Relaxed structures: LuGa3O6

Biaxial strain was applied to LuGa3O6 in the (010) plane. Positive strain is tensile. Indices refer to the conventional cell of the ordered crystal (Cm). The atoms and the rest of the lattice relaxed, so that the only stress is the imposed one.

LuGa3O6 (Cm), relaxed in PBE (VASP):
{"group": "Cm", "cell": {"a": 12.831, "b": 3.207, "c": 6.027, "beta": 102.8}, "sites": [["Ga", "2a", 0.0877, 0, 0.7925], ["Ga", "2a", 0.3479, 0, 0.6927], ["Ga", "2a", 0.4033, 0.5, 0.2012], ["Lu", "2a", 0.1546, 0.5, 0.3199], ["O", "2a", 0.0073, 0.5, 0.7385], ["O", "2a", 0.1612, 0, 0.0913], ["O", "2a", 0.1786, 0, 0.5857], ["O", "2a", 0.333, 0.5, 0.4466], ["O", "2a", 0.3448, 0.5, 0.8871], ["O", "2a", 0.4816, 0, 0.2445]]}

LuGa3O6 (Cm), -1.2% biaxial strain in the (010) plane, relaxed in PBE (VASP):
{"group": "Cm", "cell": {"a": 12.677, "b": 3.23, "c": 5.955, "beta": 102.8}, "sites": [["Ga", "2a", 0.0963, 0, 0.7983], ["Ga", "2a", 0.153, 0.5, 0.3063], ["Ga", "2a", 0.4132, 0.5, 0.2083], ["Lu", "2a", 0.3449, 0, 0.6818], ["O", "2a", 0.0187, 0.5, 0.7565], ["O", "2a", 0.1567, 0, 0.1129], ["O", "2a", 0.166, 0, 0.5509], ["O", "2a", 0.3215, 0.5, 0.4161], ["O", "2a", 0.3368, 0.5, 0.9088], ["O", "2a", 0.4928, 0, 0.2602]]}

LuGa3O6 (Cm), +1.2% biaxial strain in the (010) plane, relaxed in PBE (VASP):
{"group": "Cm", "cell": {"a": 12.985, "b": 3.185, "c": 6.099, "beta": 102.8}, "sites": [["Ga", "2a", 0.0968, 0, 0.7991], ["Ga", "2a", 0.1512, 0.5, 0.3081], ["Ga", "2a", 0.4116, 0.5, 0.2069], ["Lu", "2a", 0.3457, 0, 0.6787], ["O", "2a", 0.0181, 0.5, 0.7545], ["O", "2a", 0.1539, 0, 0.1128], ["O", "2a", 0.1678, 0, 0.5556], ["O", "2a", 0.3216, 0.5, 0.4131], ["O", "2a", 0.3408, 0.5, 0.9087], ["O", "2a", 0.4926, 0, 0.2626]]}

LuGa3O6 (Cm), +2.4% biaxial strain in the (010) plane, relaxed in PBE (VASP):
{"group": "Cm", "cell": {"a": 13.139, "b": 3.166, "c": 6.172, "beta": 102.8}, "sites": [["Ga", "2a", 0.0968, 0, 0.7994], ["Ga", "2a", 0.1499, 0.5, 0.3087], ["Ga", "2a", 0.4108, 0.5, 0.2063], ["Lu", "2a", 0.346, 0, 0.6774], ["O", "2a", 0.018, 0.5, 0.7536], ["O", "2a", 0.1526, 0, 0.113], ["O", "2a", 0.1685, 0, 0.5572], ["O", "2a", 0.3222, 0.5, 0.4126], ["O", "2a", 0.3427, 0.5, 0.9087], ["O", "2a", 0.4923, 0, 0.2632]]}

LuGa3O6 (Cm), +2.4% biaxial strain in the (010) plane, other dimensions held, relaxed in PBE (VASP):
{"group": "Cm", "cell": {"a": 13.139, "b": 3.207, "c": 6.172, "beta": 102.8}, "sites": [["Ga", "2a", 0.0887, 0, 0.7939], ["Ga", "2a", 0.3505, 0, 0.6917], ["Ga", "2a", 0.4039, 0.5, 0.2006], ["Lu", "2a", 0.1539, 0.5, 0.323], ["O", "2a", 0.0082, 0.5, 0.7368], ["O", "2a", 0.1558, 0, 0.0926], ["O", "2a", 0.1777, 0, 0.5873], ["O", "2a", 0.3315, 0.5, 0.442], ["O", "2a", 0.3484, 0.5, 0.8863], ["O", "2a", 0.4814, 0, 0.2458]]}
